Relaxed structures: LaAu3

The outermost plane of La on both faces of a (0001) film of LaAu3 was replaced by Li, Ag or Cd. The film has 12 atoms in its cell. They relaxed, at the in-plane lattice that an earlier step gave it.

A (0001) film of LaAu3, about 7 Å thick, relaxed in PBEsol (GPAW):
12
Lattice="6.5039 0 0 -3.252 5.6326 0 0 0 17.7243" pbc="T T F"
Au 0 1.726 6.546
La 3.252 1.878 6.538
Au -1.757 4.769 6.546
Au 1.757 4.769 6.546
Au 1.559 0.9 8.862
Au 4.945 0.9 8.862
La 0 3.755 8.862
Au 3.252 3.833 8.862
Au 0 1.726 11.179
La 3.252 1.878 11.187
Au -1.757 4.769 11.179
Au 1.757 4.769 11.179

A (0001) film of LaAu3, about 7 Å thick, with Li for the outermost La, relaxed in PBEsol (GPAW):
12
Lattice="6.5039 0 0 -3.252 5.6326 0 0 0 17.6273" pbc="T T F"
Li 3.252 1.878 6.58
Au 0 1.653 6.714
Au -1.82 4.806 6.714
Au 1.82 4.806 6.714
Au 1.839 1.062 8.814
Au 4.665 1.062 8.814
Au 3.252 3.509 8.814
La 0 3.755 8.814
Au 0 1.653 10.913
Au -1.82 4.806 10.913
Au 1.82 4.806 10.913
Li 3.252 1.878 11.047

A (0001) film of LaAu3, about 7 Å thick, with Ag for the outermost La, relaxed in PBEsol (GPAW):
12
Lattice="6.5039 0 0 -3.252 5.6326 0 0 0 17.6273" pbc="T T F"
Ag 3.252 1.878 6.643
Au 0 1.676 6.666
Au -1.8 4.795 6.666
Au 1.8 4.795 6.666
Au 1.749 1.01 8.814
Au 4.755 1.01 8.814
Au 3.252 3.613 8.814
La 0 3.755 8.814
Au 0 1.676 10.961
Ag 3.252 1.878 10.985
Au -1.8 4.795 10.961
Au 1.8 4.795 10.961

A (0001) film of LaAu3, about 7 Å thick, with Cd for the outermost La, relaxed in PBEsol (GPAW):
12
Lattice="6.5039 0 0 -3.252 5.6326 0 0 0 17.6273" pbc="T T F"
Au 0 1.663 6.629
Cd 3.252 1.878 6.621
Au -1.812 4.801 6.629
Au 1.812 4.801 6.629
Au 1.706 0.985 8.814
Au 4.798 0.985 8.814
Au 3.252 3.662 8.814
La 0 3.755 8.814
Au 0 1.663 10.998
Cd 3.252 1.878 11.006
Au -1.812 4.801 10.998
Au 1.812 4.801 10.998
